Relaxed structures: MgYAg6

The amount of Pb in MgYAg6 was varied, by putting it in place of one Ag atom (next to 8 Ag, 3 Mg and 1 Y) in cells of 32, 16 and 8 atoms. In each cell the atoms and the lattice relaxed.

Pb substituting for Ag (next to 8 Ag, 3 Mg and 1 Y) in MgYAg6 (C2/m), 4.17% Pb, relaxed in r2SCAN:
32
Lattice="0 -8.711 0 9.3875 0 -0.0116 -3.731 4.3555 7.4885" pbc="T T T"
Y 4.718 -6.541 -0.003
Y 4.718 -2.17 -0.003
Ag 1.863 -6.48 0.969
Ag 6.517 -4.356 1.037
Ag 1.863 -2.231 0.969
Ag 6.545 0 1.014
Ag 8.325 -6.49 1.882
Ag 3.668 -4.356 1.887
Ag 8.325 -2.221 1.882
Ag 3.714 0 1.886
Ag 5.605 -6.532 2.886
Ag 0.923 -4.356 2.856
Ag 5.605 -2.179 2.886
Pb 0.937 0 2.971
Mg 7.516 -4.356 3.735
Mg 2.884 -6.428 3.76
Mg 2.884 -2.283 3.76
Mg 7.374 0 3.76
Ag 4.77 -4.356 4.584
Ag 0.008 -2.287 4.628
Ag 4.694 0 4.585
Ag 0.008 2.287 4.628
Ag 1.995 -4.356 5.571
Ag -2.703 -2.184 5.567
Ag 2.03 0 5.636
Ag -2.703 2.184 5.567
Ag 3.827 -2.194 6.45
Ag -0.866 0 6.42
Ag 3.827 2.194 6.45
Ag -0.884 -4.356 6.495
Y 5.645 0 7.441
Y 5.649 -4.356 7.454

Pb substituting for Ag (next to 8 Ag, 3 Mg and 1 Y) in MgYAg6 (C2/m), 4.17% Pb, relaxed in PBEsol:
32
Lattice="0 -8.5455 0 9.3233 0 -0.0023 -3.6982 4.2728 7.4286" pbc="T T T"
Y 4.68 -6.414 0
Y 4.68 -2.132 0
Ag 1.863 -6.36 0.951
Ag 6.491 -4.273 1.011
Ag 1.863 -2.185 0.951
Ag 6.508 0 0.998
Ag 8.291 -6.372 1.884
Ag 3.662 -4.273 1.877
Ag 8.291 -2.173 1.884
Ag 3.7 0 1.89
Ag 0.931 -4.273 2.83
Ag 5.576 -6.403 2.851
Ag 5.576 -2.142 2.851
Pb 0.93 0 2.926
Mg 2.879 -6.304 3.739
Mg 7.469 -4.273 3.712
Mg 2.879 -2.242 3.739
Mg 7.319 0 3.736
Ag 4.74 -4.273 4.569
Ag 0.008 -2.242 4.609
Ag 4.662 0 4.573
Ag 0.008 2.242 4.609
Ag 1.973 -4.273 5.535
Ag -2.698 -2.142 5.517
Ag -2.698 2.142 5.517
Ag 1.994 0 5.574
Ag 3.792 -2.143 6.426
Ag -0.862 0 6.371
Ag 3.792 2.143 6.426
Ag -0.888 -4.273 6.469
Y 5.612 -4.273 7.394
Y 5.624 0 7.399

Pb substituting for Ag (next to 8 Ag, 3 Mg and 1 Y) in MgYAg6 (C2/m), 4.17% Pb, relaxed in HSE06:
32
Lattice="0 -8.7656 0 9.4772 0 0.0174 -3.7435 4.3828 7.5108" pbc="T T T"
Y 4.761 -6.581 0.011
Y 4.761 -2.184 0.011
Ag 1.88 -6.526 0.982
Ag 1.88 -2.24 0.982
Ag 6.598 0 1.034
Ag 6.583 -4.383 1.054
Ag 8.416 -6.538 1.919
Ag 3.706 -4.383 1.904
Ag 8.416 -2.228 1.919
Ag 3.74 0 1.906
Ag 5.666 -6.573 2.913
Ag 0.942 -4.383 2.875
Ag 5.666 -2.193 2.913
Pb 0.949 0 2.982
Mg 2.924 -6.47 3.787
Mg -1.873 -4.383 3.757
Mg 2.924 -2.296 3.787
Mg 7.452 0 3.801
Ag 4.835 -4.383 4.618
Ag 0.03 -2.298 4.648
Ag 4.759 0 4.623
Ag 0.03 2.298 4.648
Ag 2.034 -4.383 5.606
Ag -2.71 -2.2 5.587
Ag -2.71 2.2 5.587
Ag 2.058 0 5.652
Ag -0.853 0 6.447
Ag -0.87 -4.383 6.522
Ag 3.886 -2.203 6.495
Ag 3.886 2.203 6.495
Y 5.723 -4.383 7.506
Y 5.727 0 7.495

Pb substituting for Ag (next to 8 Ag, 3 Mg and 1 Y) in MgYAg6 (C2/m), 8.33% Pb, relaxed in r2SCAN:
16
Lattice="-4.726 2.1911 -0.0017 4.7424 6.6108 -0.0029 -0.9845 -2.1977 -7.4866" pbc="T T T"
Ag -3.813 2.226 -6.545
Ag 0.897 4.373 -6.5
Ag -1.999 0.061 -5.617
Ag -2.056 4.354 -5.63
Ag -0.054 2.204 -4.629
Pb -0.036 6.619 -4.519
Mg -2.809 2.289 -3.717
Mg 1.779 4.271 -3.677
Ag -0.947 0.127 -2.874
Ag -0.988 4.303 -2.852
Ag 1.013 2.185 -1.902
Ag 1.128 6.612 -1.866
Ag 2.933 4.388 -1.071
Ag -1.857 2.221 -0.975
Y -0.019 -0.001 -0.035
Y 0.06 4.398 -0.03

Pb substituting for Ag (next to 8 Ag, 3 Mg and 1 Y) in MgYAg6 (C2/m), 8.33% Pb, relaxed in PBEsol:
16
Lattice="-4.6843 2.1554 -0.0008 4.6961 6.4933 -0.0041 -0.9728 -2.1586 -7.4362" pbc="T T T"
Ag -3.773 2.198 -6.505
Ag 0.904 4.293 -6.475
Ag -1.971 0.05 -5.572
Ag -2.01 4.288 -5.581
Ag -0.046 2.164 -4.606
Pb -0.033 6.508 -4.519
Mg -2.776 2.257 -3.69
Mg 1.768 4.194 -3.651
Ag -0.952 0.116 -2.844
Ag -0.972 4.238 -2.813
Ag 0.991 2.148 -1.888
Ag 1.079 6.491 -1.872
Ag 2.887 4.314 -1.051
Ag -1.851 2.177 -0.955
Y -0.013 -0.005 -0.046
Y 0.046 4.323 -0.022

Pb substituting for Ag (next to 8 Ag, 3 Mg and 1 Y) in MgYAg6 (C2/m), 8.33% Pb, relaxed in HSE06:
16
Lattice="-4.7653 2.2044 -0.0063 4.7787 6.644 0.0029 -0.9994 -2.21 -7.5319" pbc="T T T"
Ag -3.852 2.239 -6.578
Ag 0.891 4.399 -6.552
Ag -2.074 4.386 -5.661
Ag -2.026 0.049 -5.644
Ag -0.058 2.218 -4.656
Pb -0.046 6.648 -4.554
Mg -2.831 2.301 -3.74
Mg 1.789 4.295 -3.694
Ag -0.95 0.117 -2.89
Ag -0.995 4.332 -2.866
Ag 1.021 2.197 -1.91
Ag 1.117 6.648 -1.894
Ag 2.95 4.415 -1.066
Ag -1.871 2.229 -0.982
Y -0.014 0.002 -0.034
Y 0.054 4.417 -0.027

Pb substituting for Ag (next to 8 Ag, 3 Mg and 1 Y) in MgYAg6 (C2/m), 16.7% Pb, relaxed in r2SCAN:
8
Lattice="0 -4.4565 0 -4.7989 -2.2282 0.0383 -0.9313 -2.2282 -7.5623" pbc="T T T"
Ag -3.746 -6.685 -6.654
Ag -2.035 -4.456 -5.71
Pb -4.832 -4.456 -4.586
Mg -2.918 -2.228 -3.615
Ag -1.034 -4.456 -2.851
Ag -3.722 -4.456 -1.866
Ag -1.828 -2.228 -0.998
Y -4.74 -2.228 -0.017

Pb substituting for Ag (next to 8 Ag, 3 Mg and 1 Y) in MgYAg6 (C2/m), 16.7% Pb, relaxed in PBEsol:
8
Lattice="0 -4.3633 0 -4.7564 -2.1817 0.0431 -0.9153 -2.1817 -7.5335" pbc="T T T"
Ag -3.7 -6.545 -6.638
Ag -1.992 -4.363 -5.667
Pb -4.779 -4.363 -4.592
Mg -2.867 -2.182 -3.592
Ag -1.015 -4.363 -2.821
Ag -3.719 -4.363 -1.871
Ag -1.829 -2.182 -0.976
Y -4.707 -2.182 -0.017

Pb substituting for Ag (next to 8 Ag, 3 Mg and 1 Y) in MgYAg6 (C2/m), 16.7% Pb, relaxed in HSE06:
8
Lattice="0 -4.4912 0 -4.8201 -2.2456 0.0404 -0.9325 -2.2456 -7.6009" pbc="T T T"
Ag -3.775 -6.737 -6.681
Ag -2.036 -4.491 -5.729
Pb -4.85 -4.491 -4.614
Mg -2.927 -2.246 -3.628
Ag -1.023 -4.491 -2.873
Ag -3.742 -4.491 -1.887
Ag -1.837 -2.246 -0.997
Y -4.765 -2.246 -0.012
